Relaxed structures: In2Al2As3P

The As and P atoms of In2Al2As3P were arranged in different patterns on the sites that they share. All patterns used one cell of 16 atoms with 8 of these sites, and the atoms and the lattice relaxed.

In2Al2As3P (Fmm2), relaxed in r2SCAN (our DFT code):
{"group": "Fmm2", "cell": {"a": 8.235, "b": 8.257, "c": 11.68}, "sites": [["Al", "8d", 0.244, 0, 0.5019], ["As", "4a", 0, 0, 0.1142], ["As", "8b", 0.25, 0.25, 0.386], ["In", "8c", 0, 0.2449, 0.7479], ["P", "4a", 0, 0, 0.6142]]}

In2Al2As3P (Amm2), relaxed in PBE (VASP):
{"group": "Amm2", "cell": {"a": 4.157, "b": 8.342, "c": 11.802}, "sites": [["Al", "2b", 0.5, 0, 0.4986], ["Al", "2b", 0.5, 0, 0.9931], ["As", "2a", 0, 0, 0.3836], ["As", "4e", 0.5, 0.2493, 0.1118], ["In", "4d", 0, 0.2454, 0.7502], ["P", "2a", 0, 0, 0.8841]]}

In2Al2As3P (Pmm2), relaxed in PBE (VASP):
{"group": "Pmm2", "cell": {"a": 4.17, "b": 8.317, "c": 5.899}, "sites": [["Al", "2h", 0.5, 0.2574, 0.5085], ["As", "1c", 0.5, 0, 0.7316], ["As", "2g", 0, 0.2542, 0.2765], ["In", "1a", 0, 0, 0.008], ["In", "1b", 0, 0.5, 0.9914], ["P", "1d", 0.5, 0.5, 0.7325]]}

In2Al2As3P (P1), relaxed in r2SCAN (our DFT code):
16
Lattice="4.1228 0.0003 -5.8408 -4.1221 -0.0002 -5.8402 0.0005 8.2487 0" pbc="T T T"
In 0.004 0.01 -11.623
As 0.003 2.132 -10.075
P 0.003 6.224 -10.071
Al -2.013 6.238 -8.772
Al -2.064 2.119 -8.729
Al 2.065 2.171 -8.701
Al 2.016 6.192 -8.744
As -2.062 0.041 -7.403
As 2.063 0.044 -7.406
As -2.062 4.192 -7.401
P 2.062 4.194 -7.405
In -0.003 0.053 -5.804
In 0.039 4.184 -5.85
In 4.085 4.223 -5.828
As -0.003 2.134 -4.228
As -0.001 6.226 -4.223

In2Al2As3P (P1), relaxed in PBE (VASP):
16
Lattice="4.1637 0.0004 -5.8982 -4.1627 -0.0004 -5.8975 0.0008 8.3318 0" pbc="T T T"
In 0.004 0.004 -11.735
As 0.004 2.153 -10.172
P 0.004 6.284 -10.168
Al -2.026 6.3 -8.862
Al -2.084 2.14 -8.814
Al 2.085 2.2 -8.782
Al 2.03 6.248 -8.83
As -2.082 0.039 -7.478
As 2.083 0.043 -7.483
As -2.081 4.236 -7.476
P 2.082 4.239 -7.48
In -0.003 0.053 -5.859
In 0.043 4.229 -5.909
In 4.123 4.267 -5.887
As -0.003 2.159 -4.267
As -0.001 6.289 -4.26
